Relaxed structures: SiSn

Biaxial strain was applied to SiSn in the (001) plane. Positive strain is tensile. Indices refer to the conventional cell of the ordered crystal (Cm). The atoms and the rest of the lattice relaxed, so that the only stress is the imposed one.

SiSn (Cm), relaxed in PBEsol (GPAW):
{"group": "Cm", "cell": {"a": 16.726, "b": 4.561, "c": 8.678, "beta": 116.53}, "sites": [["Si", "2a", 0.0791, 0.5, 0.2593], ["Si", "2a", 0.1937, 0, 0.0817], ["Si", "2a", 0.2229, 0.5, 0.2204], ["Si", "2a", 0.2396, 0.5, 0.6777], ["Si", "2a", 0.3114, 0, 0.3913], ["Si", "2a", 0.3362, 0.5, 0.5333], ["Si", "2a", 0.456, 0, 0.3552], ["Sn", "2a", 0.0111, 0, 0.5713], ["Sn", "2a", 0.0215, 0, 0.0401], ["Sn", "2a", 0.1198, 0.5, 0.8243], ["Sn", "2a", 0.1624, 0, 0.463], ["Sn", "2a", 0.2898, 0, 0.8945], ["Sn", "2a", 0.3755, 0.5, 0.1608], ["Sn", "2a", 0.4311, 0, 0.777]]}

SiSn (Cm), relaxed in revTPSS (VASP):
{"group": "Cm", "cell": {"a": 16.631, "b": 4.539, "c": 8.723, "beta": 116.7}, "sites": [["Si", "2a", 0.0751, 0.5, 0.2533], ["Si", "2a", 0.1937, 0, 0.083], ["Si", "2a", 0.22, 0.5, 0.2233], ["Si", "2a", 0.2412, 0.5, 0.6774], ["Si", "2a", 0.3116, 0, 0.386], ["Si", "2a", 0.3348, 0.5, 0.5291], ["Si", "2a", 0.4586, 0, 0.3616], ["Sn", "2a", 0.0134, 0, 0.5774], ["Sn", "2a", 0.0186, 0, 0.0348], ["Sn", "2a", 0.1243, 0.5, 0.8335], ["Sn", "2a", 0.1625, 0, 0.46], ["Sn", "2a", 0.2922, 0, 0.8977], ["Sn", "2a", 0.3747, 0.5, 0.167], ["Sn", "2a", 0.4292, 0, 0.7661]]}

SiSn (Cm), +1% biaxial strain in the (001) plane, relaxed in PBEsol (GPAW):
{"group": "Cm", "cell": {"a": 16.892, "b": 4.606, "c": 8.595, "beta": 117.09}, "sites": [["Si", "2a", 0.0446, 0.5, 0.6482], ["Si", "2a", 0.1633, 0, 0.4662], ["Si", "2a", 0.1881, 0.5, 0.6067], ["Si", "2a", 0.2605, 0, 0.3234], ["Si", "2a", 0.2773, 0, 0.7816], ["Si", "2a", 0.3067, 0.5, 0.9182], ["Si", "2a", 0.4196, 0, 0.7357], ["Sn", "2a", 0.0667, 0.5, 0.214], ["Sn", "2a", 0.1256, 0, 0.8425], ["Sn", "2a", 0.2114, 0.5, 0.1068], ["Sn", "2a", 0.3368, 0.5, 0.5356], ["Sn", "2a", 0.3825, 0, 0.1833], ["Sn", "2a", 0.4774, 0.5, 0.9575], ["Sn", "2a", 0.4898, 0.5, 0.4303]]}

SiSn (Cm), +1% biaxial strain in the (001) plane, relaxed in revTPSS (VASP):
{"group": "Cm", "cell": {"a": 16.798, "b": 4.586, "c": 8.628, "beta": 117.25}, "sites": [["Si", "2a", 0.0423, 0.5, 0.6425], ["Si", "2a", 0.1642, 0, 0.4703], ["Si", "2a", 0.1875, 0.5, 0.6117], ["Si", "2a", 0.2583, 0, 0.3233], ["Si", "2a", 0.2805, 0, 0.779], ["Si", "2a", 0.307, 0.5, 0.9172], ["Si", "2a", 0.4232, 0, 0.7415], ["Sn", "2a", 0.0683, 0.5, 0.2241], ["Sn", "2a", 0.1267, 0, 0.8369], ["Sn", "2a", 0.2097, 0.5, 0.1042], ["Sn", "2a", 0.3363, 0.5, 0.5381], ["Sn", "2a", 0.378, 0, 0.1747], ["Sn", "2a", 0.4804, 0.5, 0.9616], ["Sn", "2a", 0.4875, 0.5, 0.425]]}

SiSn (Cm), +2% biaxial strain in the (001) plane, relaxed in PBEsol (GPAW):
{"group": "Cm", "cell": {"a": 17.059, "b": 4.651, "c": 8.512, "beta": 117.44}, "sites": [["Si", "2a", 0.0445, 0.5, 0.6501], ["Si", "2a", 0.1638, 0, 0.4669], ["Si", "2a", 0.1875, 0.5, 0.605], ["Si", "2a", 0.2601, 0, 0.3226], ["Si", "2a", 0.2776, 0, 0.7842], ["Si", "2a", 0.3065, 0.5, 0.9181], ["Si", "2a", 0.419, 0, 0.7326], ["Sn", "2a", 0.0648, 0.5, 0.2062], ["Sn", "2a", 0.126, 0, 0.8446], ["Sn", "2a", 0.2121, 0.5, 0.1077], ["Sn", "2a", 0.3363, 0.5, 0.5348], ["Sn", "2a", 0.3846, 0, 0.1906], ["Sn", "2a", 0.4762, 0.5, 0.9563], ["Sn", "2a", 0.491, 0.5, 0.4305]]}

SiSn (Cm), +2% biaxial strain in the (001) plane, relaxed in revTPSS (VASP):
{"group": "Cm", "cell": {"a": 16.964, "b": 4.631, "c": 8.543, "beta": 117.78}, "sites": [["Si", "2a", 0.0426, 0.5, 0.6455], ["Si", "2a", 0.1638, 0, 0.4704], ["Si", "2a", 0.1867, 0.5, 0.6099], ["Si", "2a", 0.2577, 0, 0.3234], ["Si", "2a", 0.2813, 0, 0.7812], ["Si", "2a", 0.3076, 0.5, 0.9171], ["Si", "2a", 0.4222, 0, 0.7369], ["Sn", "2a", 0.0661, 0.5, 0.2151], ["Sn", "2a", 0.1279, 0, 0.8398], ["Sn", "2a", 0.2109, 0.5, 0.1054], ["Sn", "2a", 0.3354, 0.5, 0.5371], ["Sn", "2a", 0.3801, 0, 0.1828], ["Sn", "2a", 0.4796, 0.5, 0.9591], ["Sn", "2a", 0.4883, 0.5, 0.4263]]}

SiSn (Cm), +3% biaxial strain in the (001) plane, relaxed in PBEsol (GPAW) (doubtful):
{"group": "Cm", "cell": {"a": 17.227, "b": 4.697, "c": 8.441, "beta": 117.83}, "sites": [["Si", "2a", 0.0439, 0.5, 0.6511], ["Si", "2a", 0.1643, 0, 0.4674], ["Si", "2a", 0.1872, 0.5, 0.6035], ["Si", "2a", 0.2597, 0, 0.3218], ["Si", "2a", 0.2778, 0, 0.7871], ["Si", "2a", 0.3067, 0.5, 0.9186], ["Si", "2a", 0.4191, 0, 0.7301], ["Sn", "2a", 0.0632, 0.5, 0.2001], ["Sn", "2a", 0.1262, 0, 0.8452], ["Sn", "2a", 0.2121, 0.5, 0.1076], ["Sn", "2a", 0.3357, 0.5, 0.5349], ["Sn", "2a", 0.3864, 0, 0.1971], ["Sn", "2a", 0.4756, 0.5, 0.9553], ["Sn", "2a", 0.4921, 0.5, 0.4302]]}

SiSn (Cm), +3% biaxial strain in the (001) plane, relaxed in revTPSS (VASP):
{"group": "Cm", "cell": {"a": 17.131, "b": 4.676, "c": 8.444, "beta": 117.95}, "sites": [["Si", "2a", 0.0427, 0.5, 0.6474], ["Si", "2a", 0.1642, 0, 0.4709], ["Si", "2a", 0.1862, 0.5, 0.6082], ["Si", "2a", 0.2568, 0, 0.3213], ["Si", "2a", 0.2818, 0, 0.7841], ["Si", "2a", 0.3077, 0.5, 0.9175], ["Si", "2a", 0.4216, 0, 0.7344], ["Sn", "2a", 0.0642, 0.5, 0.2083], ["Sn", "2a", 0.1282, 0, 0.8415], ["Sn", "2a", 0.2114, 0.5, 0.1059], ["Sn", "2a", 0.335, 0.5, 0.5365], ["Sn", "2a", 0.3821, 0, 0.19], ["Sn", "2a", 0.4787, 0.5, 0.9575], ["Sn", "2a", 0.4895, 0.5, 0.4267]]}

SiSn (Cm), +3% biaxial strain in the (001) plane, other dimensions held, relaxed in PBEsol (GPAW):
{"group": "Cm", "cell": {"a": 17.226, "b": 4.697, "c": 8.734, "beta": 117.21}, "sites": [["Si", "2a", 0.0446, 0.5, 0.6501], ["Si", "2a", 0.1662, 0, 0.4732], ["Si", "2a", 0.187, 0.5, 0.6035], ["Si", "2a", 0.26, 0, 0.325], ["Si", "2a", 0.2779, 0, 0.7845], ["Si", "2a", 0.3037, 0.5, 0.9111], ["Si", "2a", 0.4189, 0, 0.7326], ["Sn", "2a", 0.0644, 0.5, 0.2045], ["Sn", "2a", 0.1253, 0, 0.8418], ["Sn", "2a", 0.2134, 0.5, 0.1095], ["Sn", "2a", 0.3365, 0.5, 0.5354], ["Sn", "2a", 0.3851, 0, 0.1922], ["Sn", "2a", 0.4739, 0.5, 0.9538], ["Sn", "2a", 0.4932, 0.5, 0.4328]]}

SiSn (Cm), +3% biaxial strain in the (001) plane, other dimensions held, relaxed in revTPSS (VASP):
{"group": "Cm", "cell": {"a": 17.131, "b": 4.676, "c": 8.775, "beta": 117.4}, "sites": [["Si", "2a", 0.0428, 0.5, 0.6454], ["Si", "2a", 0.1665, 0, 0.4761], ["Si", "2a", 0.1862, 0.5, 0.6082], ["Si", "2a", 0.2579, 0, 0.3256], ["Si", "2a", 0.2812, 0, 0.781], ["Si", "2a", 0.3043, 0.5, 0.9099], ["Si", "2a", 0.4223, 0, 0.7381], ["Sn", "2a", 0.0666, 0.5, 0.2166], ["Sn", "2a", 0.1269, 0, 0.8367], ["Sn", "2a", 0.2119, 0.5, 0.1071], ["Sn", "2a", 0.3359, 0.5, 0.5382], ["Sn", "2a", 0.3799, 0, 0.181], ["Sn", "2a", 0.4771, 0.5, 0.9575], ["Sn", "2a", 0.4906, 0.5, 0.4285]]}
